Relaxed structures: CuGaO2

Films of CuGaO2 with (11-20) faces were cut to different thicknesses. Each has the bulk's composition, and bare surfaces. The in-plane lattice was held at the bulk's, and all atoms relaxed.

The (11-20) surface of CuGaO2 (P63/mmc), 4.5 Å film, relaxed in PBEsol (VASP):
24
Lattice="11.4299 0 0 0 5.1506 0 0 0 15.9738" pbc="T T F"
O 6.717 1.061 6.467
O 10.428 1.061 6.467
O 1.002 4.09 6.467
O 4.713 4.09 6.467
Cu 8.572 1.149 6.622
Ga 0 2.575 6.623
Ga 5.715 2.575 6.623
Cu 2.857 4.002 6.622
Ga 0 0 7.987
Ga 5.715 0 7.987
O 1.051 1.6 7.987
Cu 2.857 1.633 7.987
O 4.664 1.6 7.987
Cu 8.572 3.517 7.987
O 6.766 3.55 7.987
O 10.379 3.55 7.987
Cu 8.572 1.149 9.352
Ga 0 2.575 9.351
Ga 5.715 2.575 9.351
Cu 2.857 4.002 9.352
O 6.717 1.061 9.507
O 10.428 1.061 9.507
O 1.002 4.09 9.507
O 4.713 4.09 9.507

The (11-20) surface of CuGaO2 (P63/mmc), 5.9 Å film, relaxed in PBEsol (VASP):
32
Lattice="11.4299 0 0 0 5.1506 0 0 0 17.4608" pbc="T T F"
O 6.718 1.075 6.422
O 10.426 1.075 6.422
O 1.003 4.076 6.422
O 4.711 4.076 6.422
Cu 8.572 1.155 6.603
Cu 2.857 3.996 6.603
Ga 0 2.575 6.764
Ga 5.715 2.575 6.764
Ga 0 0 7.74
Ga 5.715 0 7.74
O 1.033 1.605 8.041
O 4.682 1.605 8.041
O 6.748 3.546 8.041
O 10.397 3.546 8.041
Cu 2.857 1.622 8.117
Cu 8.572 3.528 8.117
Cu 8.572 0.953 9.344
Cu 2.857 4.198 9.344
O 6.748 0.97 9.42
O 10.397 0.97 9.42
O 1.033 4.18 9.42
O 4.682 4.18 9.42
Ga 0 2.575 9.721
Ga 5.715 2.575 9.721
Ga 0 0 10.697
Ga 5.715 0 10.697
Cu 2.857 1.421 10.858
Cu 8.572 3.73 10.858
O 1.003 1.5 11.039
O 4.711 1.5 11.039
O 6.718 3.65 11.039
O 10.426 3.65 11.039

The (11-20) surface of CuGaO2 (P63/mmc), 7.4 Å film, relaxed in PBEsol (VASP):
40
Lattice="11.4299 0 0 0 5.1506 0 0 0 18.9477" pbc="T T F"
O 6.717 1.051 6.459
O 10.428 1.051 6.459
O 1.002 4.1 6.459
O 4.713 4.1 6.459
Cu 8.572 1.139 6.629
Cu 2.857 4.012 6.629
Ga 0 2.575 6.669
Ga 5.715 2.575 6.669
Ga 0 0 7.887
Ga 5.715 0 7.887
O 1.036 1.651 8.009
O 4.679 1.651 8.009
O 6.751 3.499 8.009
O 10.394 3.499 8.009
Cu 2.857 1.683 8.098
Cu 8.572 3.468 8.098
O 6.715 0.885 9.474
Cu 8.572 0.907 9.474
O 10.43 0.885 9.474
Ga 0 2.575 9.474
Ga 5.715 2.575 9.474
Cu 2.857 4.243 9.474
O 1 4.266 9.474
O 4.715 4.266 9.474
Cu 2.857 1.683 10.849
Cu 8.572 3.468 10.849
O 1.036 1.651 10.939
O 4.679 1.651 10.939
O 6.751 3.499 10.939
O 10.394 3.499 10.939
Ga 0 0 11.061
Ga 5.715 0 11.061
Cu 8.572 1.139 12.319
Ga 0 2.575 12.279
Ga 5.715 2.575 12.279
Cu 2.857 4.012 12.319
O 6.717 1.051 12.489
O 10.428 1.051 12.489
O 1.002 4.1 12.489
O 4.713 4.1 12.489
